Relaxed structures: BaSrPt10

In BaSrPt10, every Ba atom was replaced by Ca, Nd or Er. Each began in the structure of BaSrPt10, and the atoms and the lattice relaxed within its symmetry.

BaSrPt10 (P6/mmm), relaxed in r2SCAN (VASP):
{"group": "P6/mmm", "cell": {"a": 5.513, "c": 8.69}, "sites": [["Ba", "1b", 0, 0, 0.5], ["Pt", "2c", "1/3", "2/3", 0], ["Pt", "2d", "1/3", "2/3", 0.5], ["Pt", "6i", 0, 0.5, 0.2487], ["Sr", "1a", 0, 0, 0]]}

SrCaPt10 (P6/mmm), relaxed in r2SCAN (VASP):
{"group": "P6/mmm", "cell": {"a": 5.393, "c": 8.786}, "sites": [["Ca", "1b", 0, 0, 0.5], ["Pt", "2c", "1/3", "2/3", 0], ["Pt", "2d", "1/3", "2/3", 0.5], ["Pt", "6i", 0, 0.5, 0.2508], ["Sr", "1a", 0, 0, 0]]}

SrCaPt10 (P6/mmm), held on the lattice of BaSrPt10, relaxed in PBE (VASP):
{"group": "P6/mmm", "cell": {"a": 5.54, "c": 8.764}, "sites": [["Ca", "1b", 0, 0, 0.5], ["Pt", "2c", "1/3", "2/3", 0], ["Pt", "2d", "1/3", "2/3", 0.5], ["Pt", "6i", 0, 0.5, 0.2507], ["Sr", "1a", 0, 0, 0]]}

SrCaPt10 (P6/mmm), held on the lattice of BaSrPt10, relaxed in r2SCAN (VASP):
{"group": "P6/mmm", "cell": {"a": 5.513, "c": 8.691}, "sites": [["Ca", "1b", 0, 0, 0.5], ["Pt", "2c", "1/3", "2/3", 0], ["Pt", "2d", "1/3", "2/3", 0.5], ["Pt", "6i", 0, 0.5, 0.2507], ["Sr", "1a", 0, 0, 0]]}
